V6GaNi (P-4m2)

V6GaNi was built from V3Ni (Pm-3n) by making a 2 + 2 superlattice of Ni and Ga (001) planes.

Structure relaxed by r2SCAN in the program VASP. Relaxed separately: PBEsol (VASP) and the machine-learned potential PET-OMat-S.

Computing times, on virtual CPUs of a shared AMD EPYC server
Method | k-points | One run
r2SCAN (VASP) | 7×7×4 | not given
PBEsol (VASP) | 7×7×4 | not given
MS-B86bl (VASP) | 7×7×4 | not given
PET-OMat-S | n/a | under 1 s on 1 CPU
PBEsol+DMFT (w2dynamics) | 8×8×4 | 25 min on 16 CPUs
One run is the wall time to compute the 16-atom cell from scratch, at fixed geometry with those k-points, plus any analysis of its bands, orbitals and charges, which differs between methods. DMFT's k-points and times are for primitive cells, which can have fewer atoms, and one run covers its bands and all the iterations of its loop.

The properties listed below are for a state with no moment on Ni. The density of states is a broadened average over interpolated bands, and can be 20% or more from the value at the Fermi level itself.

data_V6GaNi
_symmetry_space_group_name_H-M 'P-4m2'
_symmetry_Int_Tables_number 115
_cell_length_a 4.683
_cell_length_b 4.683
_cell_length_c 9.453
_cell_angle_alpha 90
_cell_angle_beta 90
_cell_angle_gamma 90
loop_
_atom_site_label
_atom_site_fract_x
_atom_site_fract_y
_atom_site_fract_z
V1 0.2567 0 0.129
V2 0 0.2477 0.3781
V3 0.5 0.5 0.2632
V4 0.5 0.5 0
V5 0.5 0.5 0.5
Ga1 0 0.5 0.1253
Ni1 0.5 0 0.3783

Property | Method and value
Formation energy (eV/atom) | r2SCAN gives −0.196, PBEsol gives −0.194, PET-OMat-S gives −0.174
Volume per atom (Å³) | r2SCAN gives 12.96, PBEsol gives 12.70, PET-OMat-S gives 13.19
Bulk modulus (GPa) | PET-OMat-S gives 170
Density of states within 0.4 eV of E_F (states/eV per atom) | r2SCAN gives 1.19, PBEsol gives 1.26

It has no band gap in r2SCAN, and the states at the Fermi level are mainly V d. Dynamical mean-field theory (PBEsol+DMFT in w2dynamics; U = 8.5 eV and J = 0.93 eV on Ni d; U = 4.9 eV and J = 0.64 eV on V d) describes the paramagnet at 600 K. Such results depend on U and J. The paramagnet is a Fermi liquid. It has a mass enhancement of 1.4 and no large unscreened d moment.

At 0 K, PET-OMat-S finds no imaginary vibration in a supercell of 64 atoms.